Relaxed structures: Ru2PtNi

In Ru2PtNi, every Pt atom was replaced by Al, Cu or Ir. Each began in the structure of Ru2PtNi, and the atoms and the lattice relaxed within its symmetry.

Ru2PtNi (Pmm2), relaxed in PBEsol:
{"group": "Pmm2", "cell": {"a": 2.672, "b": 3.691, "c": 5.307}, "sites": [["Ni", "1a", 0, 0, 0.9999], ["Pt", "1d", 0.5, 0.5, 0.7551], ["Ru", "1a", 0, 0, 0.478], ["Ru", "1d", 0.5, 0.5, 0.2463]]}

Ru2AlNi (Pmm2), relaxed in PBEsol:
{"group": "Pmm2", "cell": {"a": 2.709, "b": 3.611, "c": 5.231}, "sites": [["Al", "1d", 0.5, 0.5, 0.7632], ["Ni", "1a", 0, 0, 0.9835], ["Ru", "1a", 0, 0, 0.4798], ["Ru", "1d", 0.5, 0.5, 0.2528]]}

Ru2CuNi (Pmm2), relaxed in PBEsol:
{"group": "Pmm2", "cell": {"a": 2.646, "b": 3.621, "c": 5.112}, "sites": [["Cu", "1d", 0.5, 0.5, 0.7583], ["Ni", "1a", 0, 0, 0.9826], ["Ru", "1a", 0, 0, 0.4872], ["Ru", "1d", 0.5, 0.5, 0.2512]]}

Ru2IrNi (Pmm2), relaxed in r2SCAN:
{"group": "Pmm2", "cell": {"a": 2.669, "b": 3.71, "c": 5.257}, "sites": [["Ir", "1d", 0.5, 0.5, 0.7542], ["Ni", "1a", 0, 0, 0.9954], ["Ru", "1a", 0, 0, 0.4894], ["Ru", "1d", 0.5, 0.5, 0.2403]]}

Ru2IrNi (Pmm2), relaxed in PBEsol:
{"group": "Pmm2", "cell": {"a": 2.657, "b": 3.697, "c": 5.237}, "sites": [["Ir", "1d", 0.5, 0.5, 0.7532], ["Ni", "1a", 0, 0, 0.9958], ["Ru", "1a", 0, 0, 0.4899], ["Ru", "1d", 0.5, 0.5, 0.2404]]}

Ru2CuNi (Pmm2), held on the lattice of Ru2PtNi, relaxed in r2SCAN:
{"group": "Pmm2", "cell": {"a": 2.685, "b": 3.704, "c": 5.336}, "sites": [["Cu", "1d", 0.5, 0.5, 0.7596], ["Ni", "1a", 0, 0, 0.9839], ["Ru", "1a", 0, 0, 0.4809], ["Ru", "1d", 0.5, 0.5, 0.2549]]}

Ru2CuNi (Pmm2), held on the lattice of Ru2PtNi, relaxed in PBEsol:
{"group": "Pmm2", "cell": {"a": 2.672, "b": 3.691, "c": 5.307}, "sites": [["Cu", "1d", 0.5, 0.5, 0.7582], ["Ni", "1a", 0, 0, 0.985], ["Ru", "1a", 0, 0, 0.4819], ["Ru", "1d", 0.5, 0.5, 0.2542]]}
